Relaxed structures: InAs

The amount of Cd in strained InAs was varied, by putting it in place of one In atom in cells of 32, 16 and 8 atoms. In each cell the atoms and the lattice normal to the strained plane relaxed.

InAs (I-4m2), under -3% of biaxial strain in the (001) plane, relaxed in PBEsol:
{"group": "I-4m2", "cell": {"a": 4.175, "c": 6.288}, "sites": [["As", "2a", 0, 0, 0], ["In", "2c", 0, 0.5, 0.25]]}

Cd substituting for In in InAs (I-4m2), under -3% of biaxial strain in the (001) plane, 6.25% Cd, relaxed in PBEsol:
{"group": "I-42m", "cell": {"a": 11.81, "c": 12.558}, "sites": [["As", "8i", 0.1233, 0.1233, 0.875], ["As", "8i", 0.1249, 0.1249, 0.3746], ["As", "16j", 0.1244, 0.3738, 0.1245], ["Cd", "2a", 0, 0, 0], ["In", "2b", 0, 0, 0.5], ["In", "4c", 0, 0.5, 0], ["In", "8i", 0.2487, 0.2487, 0.9979], ["In", "16j", 0.0022, 0.2497, 0.7499]]}

Cd substituting for In in InAs (I-4m2), under -3% of biaxial strain in the (001) plane, 12.5% Cd, relaxed in PBEsol:
{"group": "I-4m2", "cell": {"a": 8.351, "c": 12.544}, "sites": [["As", "8i", 0, 0.2463, 0.8757], ["As", "8i", 0, 0.2514, 0.3749], ["Cd", "2a", 0, 0, 0], ["In", "2b", 0, 0, 0.5], ["In", "4f", 0, 0.5, 0.5029], ["In", "8h", 0.2474, 0.2526, 0.75]]}

Cd substituting for In in InAs (I-4m2), under -3% of biaxial strain in the (001) plane, 25% Cd, relaxed in PBEsol:
{"group": "I-42m", "cell": {"a": 5.905, "c": 12.567}, "sites": [["As", "8i", 0.2484, 0.2484, 0.8754], ["Cd", "2a", 0, 0, 0], ["In", "2b", 0, 0, 0.5], ["In", "4d", 0, 0.5, 0.25]]}
